Relaxed structures: YBi2O4Br

In YBi2O4Br, a fraction x of the Bi atoms was replaced by Sb. Every composition used one cell of 16 atoms with 4 of these sites, and the atoms and the lattice relaxed.

YSb2O4Br (P4/mmm), relaxed in PBEsol:
{"group": "P4/mmm", "cell": {"a": 3.778, "c": 8.887}, "sites": [["Br", "1b", 0, 0, 0.5], ["O", "4i", 0, 0.5, 0.156], ["Sb", "2h", 0.5, 0.5, 0.2739], ["Y", "1a", 0, 0, 0]]}
